Relaxed structures: Ga5AlP4As2

Biaxial strain was applied to Ga5AlP4As2 in the (100) plane. Positive strain is tensile. Indices refer to the conventional cell of the ordered crystal (Cm). The atoms and the rest of the lattice relaxed, so that the only stress is the imposed one.

Ga5AlP4As2 (Cm), relaxed in PBEsol (VASP):
{"group": "Cm", "cell": {"a": 16.98, "b": 3.9, "c": 7.803, "beta": 103.27}, "sites": [["Al", "2a", 0.0054, 0, 0.001], ["As", "2a", 0.2481, 0.5, 0.1264], ["As", "2a", 0.4179, 0, 0.9562], ["Ga", "2a", 0.1633, 0.5, 0.3399], ["Ga", "2a", 0.1663, 0.5, 0.8247], ["Ga", "2a", 0.3311, 0, 0.6593], ["Ga", "2a", 0.3354, 0, 0.1737], ["Ga", "2a", 0.4987, 0.5, 0.5018], ["P", "2a", 0.082, 0, 0.2965], ["P", "2a", 0.0848, 0, 0.7874], ["P", "2a", 0.2499, 0.5, 0.6221], ["P", "2a", 0.4171, 0, 0.461]]}

Ga5AlP4As2 (Cm), -1.5% biaxial strain in the (100) plane, relaxed in PBEsol (VASP):
{"group": "Cm", "cell": {"a": 17.186, "b": 3.841, "c": 7.686, "beta": 102.91}, "sites": [["Al", "2a", 0.4946, 0.5, 0.9991], ["As", "2a", 0.0823, 0.5, 0.0441], ["As", "2a", 0.2518, 0, 0.8735], ["Ga", "2a", 0.0014, 0, 0.4982], ["Ga", "2a", 0.1646, 0.5, 0.8263], ["Ga", "2a", 0.169, 0.5, 0.3407], ["Ga", "2a", 0.3337, 0, 0.1753], ["Ga", "2a", 0.3366, 0, 0.6601], ["P", "2a", 0.0829, 0.5, 0.5388], ["P", "2a", 0.2502, 0, 0.378], ["P", "2a", 0.4151, 0.5, 0.2127], ["P", "2a", 0.4179, 0.5, 0.7034]]}

Ga5AlP4As2 (Cm), -3% biaxial strain in the (100) plane, relaxed in PBEsol (VASP):
{"group": "Cm", "cell": {"a": 17.388, "b": 3.783, "c": 7.569, "beta": 102.56}, "sites": [["Al", "2a", 0.4947, 0.5, 0.9992], ["As", "2a", 0.0824, 0.5, 0.0442], ["As", "2a", 0.2518, 0, 0.8735], ["Ga", "2a", 0.0014, 0, 0.4981], ["Ga", "2a", 0.1646, 0.5, 0.8262], ["Ga", "2a", 0.169, 0.5, 0.3406], ["Ga", "2a", 0.3336, 0, 0.1753], ["Ga", "2a", 0.3366, 0, 0.6602], ["P", "2a", 0.083, 0.5, 0.5386], ["P", "2a", 0.2502, 0, 0.378], ["P", "2a", 0.415, 0.5, 0.2128], ["P", "2a", 0.4178, 0.5, 0.7032]]}

Ga5AlP4As2 (Cm), -4.5% biaxial strain in the (100) plane, relaxed in PBEsol (VASP):
{"group": "Cm", "cell": {"a": 17.589, "b": 3.724, "c": 7.452, "beta": 102.21}, "sites": [["Al", "2a", 0.4947, 0.5, 0.9994], ["As", "2a", 0.0825, 0.5, 0.0445], ["As", "2a", 0.2517, 0, 0.8734], ["Ga", "2a", 0.0014, 0, 0.498], ["Ga", "2a", 0.1645, 0.5, 0.8261], ["Ga", "2a", 0.1691, 0.5, 0.3407], ["Ga", "2a", 0.3336, 0, 0.1753], ["Ga", "2a", 0.3365, 0, 0.6602], ["P", "2a", 0.083, 0.5, 0.5383], ["P", "2a", 0.2502, 0, 0.3782], ["P", "2a", 0.415, 0.5, 0.2128], ["P", "2a", 0.4178, 0.5, 0.7031]]}

Ga5AlP4As2 (Cm), -4.5% biaxial strain in the (100) plane, other dimensions held, relaxed in PBEsol (VASP):
{"group": "Cm", "cell": {"a": 16.94, "b": 3.724, "c": 7.452, "beta": 102.69}, "sites": [["Al", "2a", 0.4943, 0.5, 0.9993], ["As", "2a", 0.0824, 0.5, 0.0445], ["As", "2a", 0.252, 0, 0.8734], ["Ga", "2a", 0.0017, 0, 0.4978], ["Ga", "2a", 0.1645, 0.5, 0.8263], ["Ga", "2a", 0.1691, 0.5, 0.3408], ["Ga", "2a", 0.3335, 0, 0.1755], ["Ga", "2a", 0.3369, 0, 0.66], ["P", "2a", 0.0829, 0.5, 0.5384], ["P", "2a", 0.2499, 0, 0.3781], ["P", "2a", 0.4148, 0.5, 0.2131], ["P", "2a", 0.418, 0.5, 0.7027]]}
